Computed properties of RuPtNi2 (I-4m2)

The starting structure is a calculated one from the Alexandria database (agm003183509).

r2SCAN: meta-GGA DFT (our DFT code), gave the structure
HSE06: hybrid DFT (our DFT code), at the r2SCAN geometry
PBEsol: plane-wave DFT (our DFT code), relaxed for itself
MACE-MPA-0: machine-learned potential, relaxed for itself

Computing times, on virtual CPUs of a shared Intel Xeon server
Method | k-points | One run
r2SCAN (our DFT code) | 13×13×13 | 2.9 min on 1 CPU
r2SCAN (VASP) | 13×13×13 | not given
PBEsol (our DFT code) | 13×13×13 | 2.7 min on 1 CPU
r2SCAN (our DFT code, second run) | 13×13×13 | 6.6 min on 1 CPU
MVS (VASP) | 13×13×13 | not given
HSE06 (our DFT code) | 12×12×12 | 2.8 min on 8 CPUs
HISS (our DFT code) | 12×12×12 | 3 min on 8 CPUs
MACE-MPA-0 | n/a | under 1 s on 1 CPU
One run is the wall time to compute the 4-atom cell from scratch, at fixed geometry with those k-points, plus any analysis of its bands, orbitals and charges, which differs between methods.

The properties listed below are for a state with no moment on Ni. The Fermi velocity is from interpolated bands, which at times puts it 10 to 20% too low. HSE06 tends to make a metal's bands too wide and its moments too large, so a GGA is often nearer to measurement. The density of states is a broadened average over interpolated bands, and can be 20% or more from the value at the Fermi level itself.

The crystal is tetragonal, I-4m2 (No. 119), with a = 3.637 Å, c = 7.531 Å. Its sites are Ni 2a (0, 0, 0), 2d (1/2, 0, 1/4); Ru 2b (0, 0, 1/2); Pt 2c (0, 1/2, 1/4).

Property | r2SCAN | HSE06 | PBEsol | MACE-MPA-0
Formation energy (eV/atom) | 0.041 | n/a | 0.012 | 0.015
Volume per atom (Å³) | 12.45 | n/a | 12.30 | 13.02
Bulk modulus (GPa) | n/a | n/a | 279 | 255
Density of states at E_F (states/eV per atom) | 1.28 | 0.73 | 1.33 | n/a
Shear modulus (GPa) | n/a | n/a | 123 | 109
Debye temperature from elasticity (K) | n/a | n/a | 428 | 407
Highest phonon at Γ (cm⁻¹) | n/a | n/a | 254 | 215
Mean Fermi velocity (10⁵ m/s) | 2.7 | 4.2 | 2.6 | n/a

It has no band gap in r2SCAN, and the states at the Fermi level are mainly Ni d and Ru d. It has none in HSE06 or HISS either.

At 0 K, PBEsol finds no imaginary vibration at the zone centre. In r2SCAN it is unstable against its elements.